Relaxed structures: SrAuO2

In SrAuO2, every O atom was replaced by S or Se. Each began in the structure of SrAuO2, and the atoms and the lattice relaxed within its symmetry.

SrAuS2 (C2/m), relaxed in PBEsol (VASP):
{"group": "C2/m", "cell": {"a": 8.02, "b": 11.349, "c": 4.227, "beta": 90.46}, "sites": [["Au", "2c", 0, 0, 0.5], ["Au", "2d", 0, 0.5, 0.5], ["S", "4h", 0, 0.2097, 0.5], ["S", "4i", 0.2413, 0.5, 0.2056], ["Sr", "4e", 0.25, 0.25, 0]]}

SrAuS2 (C2/m), relaxed in r2SCAN (VASP):
{"group": "C2/m", "cell": {"a": 8.095, "b": 11.513, "c": 4.272, "beta": 90.39}, "sites": [["Au", "2c", 0, 0, 0.5], ["Au", "2d", 0, 0.5, 0.5], ["S", "4h", 0, 0.2077, 0.5], ["S", "4i", 0.2412, 0.5, 0.2079], ["Sr", "4e", 0.25, 0.25, 0]]}

SrAuSe2 (C2/m), relaxed in PBEsol (VASP):
{"group": "C2/m", "cell": {"a": 8.32, "b": 11.839, "c": 4.391, "beta": 90.66}, "sites": [["Au", "2c", 0, 0, 0.5], ["Au", "2d", 0, 0.5, 0.5], ["Se", "4h", 0, 0.2124, 0.5], ["Se", "4i", 0.24, 0.5, 0.187], ["Sr", "4e", 0.25, 0.25, 0]]}

SrAuSe2 (C2/m), relaxed in r2SCAN (VASP):
{"group": "C2/m", "cell": {"a": 8.4, "b": 12.012, "c": 4.441, "beta": 90.56}, "sites": [["Au", "2c", 0, 0, 0.5], ["Au", "2d", 0, 0.5, 0.5], ["Se", "4h", 0, 0.21, 0.5], ["Se", "4i", 0.2398, 0.5, 0.191], ["Sr", "4e", 0.25, 0.25, 0]]}
